Crystal record: Li2MgHgF6 (P4/mmm)

The starting structure is that of KMgH3 (Pm-3m), with half of the Mg replaced by Hg and H replaced by F and K replaced by Li in one ordered arrangement.

r2SCAN+D3(BJ): meta-GGA DFT (VASP), gave the structure
HSE06@PBE: hybrid DFT (GPAW), at the r2SCAN+D3(BJ) geometry
rev-vdW-DF2: plane-wave DFT (VASP), relaxed for itself
PET-MAD-S 1.6+D3(BJ): machine-learned potential, relaxed for itself

Computing times, on virtual CPUs of a shared Intel Xeon server
Method | k-points | One run
r2SCAN+D3(BJ) (VASP) | 8×8×4 | not given
rev-vdW-DF2 (VASP) | 8×8×4 | not given
r2SCAN+D4 (VASP) | 8×8×4 | not given
HSE06@PBE (GPAW) | 5×5×2 | 3.7 min on 4 CPUs
PET-MAD-S 1.6+D3(BJ) | n/a | under 1 s on 1 CPU
One run is the wall time to compute the 10-atom cell from scratch, at fixed geometry with those k-points, plus any analysis of its bands, orbitals and charges, which differs between methods.

A machine-learned potential finds that this structure, once disturbed, distorts and gains at least 276 meV per atom. Spin-orbit coupling is left out of the properties listed below, though the crystal holds Hg.

The crystal is tetragonal (P4/mmm). Its primitive cell in extended XYZ format, in Å:
10
Lattice="4.2148 0 0 0 4.2148 0 0 0 8.5875" pbc="T T T"
Li 0 0 6.976
Li 0 0 1.611
F 0 2.107 0
F 2.107 0 0
F 2.107 2.107 6.727
F 0 2.107 4.294
F 2.107 0 4.294
F 2.107 2.107 1.86
Mg 2.107 2.107 0
Hg 2.107 2.107 4.294

Hg has 6 F at 2.11 to 2.43 Å.

Method | Band gap (eV) | Formation energy (eV/atom) | Volume per atom (Å³) | Harmonic-mean electron mass (m_e)
r2SCAN+D3(BJ) | 0.59 | −2.503 | 15.26 | 0.534
HSE06@PBE | 1.76 | n/a | n/a | n/a
rev-vdW-DF2 | 0.17 | −2.387 | 15.70 | n/a
PET-MAD-S 1.6+D3(BJ) | n/a | −2.510 | 15.14 | n/a

In r2SCAN+D3(BJ) the gap is indirect; the valence edge is mainly F p and Hg d.

At 0 K, PET-MAD-S 1.6+D3(BJ) finds it unstable, with imaginary vibration at the zone centre (down to 266i cm⁻¹).